V8TlO13 (P1)

The starting structure is that of NaTi8O13 (R-3), with Ti replaced by V, and Na replaced by Tl.

VASP relaxed the atoms and the lattice in PBE+U, with PBE PAW potentials (O, V_pv, Tl_d), a 520 eV cutoff, Gaussian smearing of 0.05 eV, U = 3.25 eV on V d and 4×4×4 k-points along the computed cell's own vectors. r2SCAN was run once at that geometry, with no U, from the same starting spins. The spins are collinear and spin–orbit coupling is left out, so no moment has an orbital part. An atom's moment is the part within a sphere round it, so the atoms' moments needn't add up to the cell's. In a test, such moments on V to Ni lay typically 0.2 to 0.4 μB from measured ordered moments. In a test, a search of spin orders like the one below ended with antiparallel spins for three in four known antiferromagnets, and with parallel ones for seven in eight ferromagnets.

Computing times, on virtual CPUs of a shared server
Method | k-points | Work | Runs | Total CPU time
PBE+U (VASP) | 4×4×4 | 1 cell of 22 atoms, relaxed | 24 | 32 h
r2SCAN (VASP) | 4×4×4 | 1 cell of 22 atoms, fixed geometry | 1 | 2.4 h
A total includes any relaxation, mostly from another method's geometry, and further runs for band edges, spin states, other properties or references, whose cells and meshes can differ.

The PBE+U formation energy is against the pure elements, each relaxed by the same method but with no U on V. It includes the fitted corrections of Wang et al. (2021) that the Materials Project uses: −0.687 eV for each O and −1.700 eV for each V. In a test on known compounds, such values lay typically 0.05 eV per atom from measured enthalpies, and over 0.18 in one case of ten. It doesn't show whether the crystal is stable against other compounds.

The crystal is triclinic, P1 (No. 1), with a = 6.578 Å, b = 6.607 Å, c = 6.618 Å, α = 73.5°, β = 73.9°, γ = 74.1°. These and the sites are of the conventional cell, and the computed one has 22 atoms.

Element | Site | Position | Spin moment in PBE+U (μB) | Spin moment in r2SCAN (μB)
O | 1a | 0.9984, 0.0013, 0.0006 | 0.00 | 0.01
O | 1a | 0.4150, 0.7566, 0.8306 | 0.00 | −0.02
O | 1a | 0.7547, 0.8360, 0.4141 | 0.00 | 0.00
O | 1a | 0.8275, 0.4162, 0.7607 | 0.00 | 0.00
O | 1a | 0.5648, 0.2492, 0.1742 | 0.04 | 0.06
O | 1a | 0.2447, 0.1779, 0.5757 | −0.01 | 0.01
O | 1a | 0.1703, 0.5730, 0.2488 | 0.00 | 0.00
O | 1a | 0.0409, 0.8071, 0.6534 | −0.04 | −0.04
O | 1a | 0.8053, 0.6502, 0.0478 | −0.03 | −0.04
O | 1a | 0.6515, 0.0442, 0.8070 | −0.03 | −0.04
O | 1a | 0.9688, 0.1953, 0.3431 | 0.04 | 0.05
O | 1a | 0.1949, 0.3469, 0.9625 | 0.03 | 0.04
O | 1a | 0.3461, 0.9590, 0.1938 | 0.03 | 0.04
V | 1a | 0.0569, 0.8647, 0.3272 | −1.85 | −1.75
V | 1a | 0.8685, 0.3252, 0.0572 | −1.85 | −1.74
V | 1a | 0.3245, 0.0567, 0.8642 | −1.86 | −1.76
V | 1a | 0.9438, 0.1328, 0.6742 | 1.87 | 1.79
V | 1a | 0.1306, 0.6758, 0.9452 | 1.86 | 1.80
V | 1a | 0.6745, 0.9376, 0.1311 | 1.88 | 1.82
V | 1a | 0.7374, 0.7359, 0.7399 | 1.84 | 1.72
V | 1a | 0.2704, 0.2662, 0.2599 | −1.01 | −1.06
Tl | 1a | 0.5000, 0.5103, 0.5115 | 0.00 | 0.00

Net spin moment of the 22-atom cell: PBE+U gives 1.00 μB, r2SCAN gives 0.98 μB
Formation energy: PBE+U gives −2.380 eV/atom
Volume: PBE+U gives 11.77 Å³ per atom

In PBE+U the state given has antiparallel spins that don't cancel, and a gap at the computed k-points. Its spins started with sizes of 3 μB on V. The crystal was first relaxed from a start with parallel spins, and two other patterns of signs were then tried at that geometry. The lower lay 2 meV per atom of V below the first state, so it was relaxed in its turn and was taken further. The first had parallel spins, with a net moment of 15.00 μB for this cell. So small a difference leaves the true order open. While the symmetry was kept, the lowest of these states had partly filled d levels and no gap. So it was relaxed again with no symmetry, which lets the d orbitals fill otherwise. That lowered it by 25 meV per atom, and gave the structure and values here. The orders weren't compared again. Any distortions of under 0.02 Å were then averaged out. The crystal started in the space group R-3 and ended in P1. That change may belong to this one state at 0 K, and need not be seen in a sample.